Relaxed structures: TmAgTe2

In TmAgTe2, every Te atom was replaced by S or Se. Each began in the structure of TmAgTe2, and the atoms and the lattice relaxed within its symmetry.

TmAgTe2 (P-421m), spin-polarized, relaxed in PBEsol (our DFT code):
{"group": "P-42_1m", "cell": {"a": 6.921, "c": 4.697}, "sites": [["Ag", "2a", 0, 0, 0], ["Te", "4e", 0.2, 0.7, 0.2874], ["Tm", "2c", 0, 0.5, 0.7966]]}

TmAgTe2 (P-421m), spin-polarized, relaxed in r2SCAN (VASP):
{"group": "P-42_1m", "cell": {"a": 7.14, "c": 4.646}, "sites": [["Ag", "2a", 0, 0, 0], ["Te", "4e", 0.2012, 0.7012, 0.2769], ["Tm", "2c", 0, 0.5, 0.7848]]}
